Ir2CoRuSi2 (P3m1)

This crystal was built from Ir2CoNiSi2 (P3m1; itself made from Ni2Si by substitution) by replacing Ni by Ru.

r2SCAN: meta-GGA DFT (our DFT code), gave the structure
HSE06: hybrid DFT (our DFT code), at the r2SCAN geometry
PBEsol: plane-wave DFT (our DFT code), relaxed for itself

Computing times, on virtual CPUs of a shared AMD EPYC server
Method | k-points | One run
r2SCAN (our DFT code) | 9×9×3 | 85 s on 1 CPU
r2SCAN (GPAW) | 9×9×3 | not given
PBEsol (our DFT code) | 9×9×3 | 42 s on 1 CPU
r2SCAN (our DFT code, second run) | 9×9×3 | 52 s on 1 CPU
r2SCAN-L (VASP) | 9×9×3 | not given
HSE06 (our DFT code) | 9×9×3 | 72 s on 8 CPUs
HISS (our DFT code) | 9×9×3 | 1.7 min on 8 CPUs
PBEsol+DMFT (w2dynamics) | 10×10×4 | not given
One run is the wall time to compute the 12-atom cell from scratch, at fixed geometry with those k-points, plus any analysis of its bands, orbitals and charges, which differs between methods. DMFT's k-points and times are for primitive cells, which can have fewer atoms, and one run covers its bands and all the iterations of its loop.

The properties listed below are for a state with no moment on Co. HSE06 tends to make a metal's bands too wide and its moments too large, so a GGA is often nearer to measurement. The density of states is a broadened average over interpolated bands, and can be 20% or more from the value at the Fermi level itself.

data_Ir2CoRuSi2
_symmetry_space_group_name_H-M 'P3m1'
_symmetry_Int_Tables_number 156
_cell_length_a 4.028
_cell_length_b 4.028
_cell_length_c 11.003
_cell_angle_alpha 90
_cell_angle_beta 90
_cell_angle_gamma 120
loop_
_atom_site_label
_atom_site_fract_x
_atom_site_fract_y
_atom_site_fract_z
Si1 0.6667 0.3333 0.0934
Si2 0.3333 0.6667 0.4001
Si3 0.6667 0.3333 0.6565
Si4 0.3333 0.6667 0.8629
Co1 0 0 0.2449
Co2 0.6667 0.3333 0.8838
Ru1 0.3333 0.6667 0.1725
Ru2 0 0 0.4701
Ir1 0.6667 0.3333 0.3175
Ir2 0 0 0.015
Ir3 0.3333 0.6667 0.6199
Ir4 0 0 0.7634

Property | r2SCAN | HSE06 | PBEsol
Formation energy (eV/atom) | −0.363 | n/a | −0.418
Volume per atom (Å³) | 12.88 | n/a | 12.72
Density of states within 0.4 eV of E_F (states/eV per atom) | 0.62 | 0.40 | 0.74

It has no band gap in r2SCAN, and the states at the Fermi level are mainly Co d, Ir d and Ru d. It has none in HSE06 or HISS either. Dynamical mean-field theory (PBEsol+DMFT in w2dynamics; U = 7.3 eV and J = 0.88 eV on Co d; U = 4.7 eV and J = 0.62 eV on Ru d) describes the paramagnet at 600 K. Such results depend on U and J. The paramagnet is a Fermi liquid. It has a mass enhancement of 1.3 and no large unscreened d moment.

At 0 K, the machine-learned potential PET-OMat-S finds no imaginary vibration in a supercell of 48 atoms.